Orthorhombic InB4N3P2 from first principles

InB4N3P2 was derived from AlB4N3P2 (Imm2; itself made from BN by substitution) by replacing Al by In.

How was it computed?
The geometry is from PBEsol (our DFT code, 420 eV cutoff) under symmetry constraints. Single-point runs followed with the hybrid HSE06 (our DFT code). Values from the machine-learned potential PET-MAD-S 1.6 follow a separate relaxation.

Computing times, on virtual CPUs of a shared AMD EPYC server
Method | k-points | One run
PBEsol (our DFT code) | 9×9×9 | 47 s on 1 CPU
r2SCAN (our DFT code) | 9×9×9 | 79 s on 1 CPU
MS0 (VASP) | 9×9×9 | not given
HSE06 (our DFT code) | 5×5×5 | 58 s on 1 CPU
PET-MAD-S 1.6 | n/a | under 1 s on 1 CPU
One run is the wall time to compute the 10-atom cell from scratch, at fixed geometry with those k-points, plus any analysis of its bands, orbitals and charges, which differs between methods.

A machine-learned potential finds that this structure, once disturbed, distorts and gains at least 272 meV per atom. The formation energy's elemental references include orthorhombic P.

Where are the atoms?
The crystal is orthorhombic (Imm2). Its primitive cell in extended XYZ format, in Å:
10
Lattice="-3.0535 0 0 0 0 -4.3127 1.5267 -7.5436 -2.1563" pbc="T T T"
B 0 -1.575 -4.144
B -1.527 -3.308 -2.177
B 0 -4.235 -4.334
B -1.527 -5.968 -1.988
N 0 -3.048 -3.204
N -1.527 -4.495 -5.361
N 0 0 -3.706
In -1.527 0 -2.32
P -1.527 -1.863 -0.938
P 0 -5.68 -3.095

What does the calculation predict?
Property | Method and value
Band gap (eV) | PBEsol gives 0.82, HSE06 gives 1.76
Formation energy (eV/atom) | PBEsol gives 0.002, PET-MAD-S 1.6 gives 0.024
Volume per atom (Å³) | PBEsol gives 9.93, PET-MAD-S 1.6 gives 10.20
Harmonic-mean electron mass (m_e) | PBEsol gives 0.391

In PBEsol the gap is indirect; the valence edge is mainly N p and P p. r2SCAN in our DFT code disagrees on the harmonic-mean electron mass, giving 0.662 m_e. The tight-binding model GFN1-xTB has no result, as it relaxes the crystal to another structure.

What is known of its stability?
At 0 K, PBEsol finds it unstable, with imaginary vibration at the zone centre (down to 118i cm⁻¹).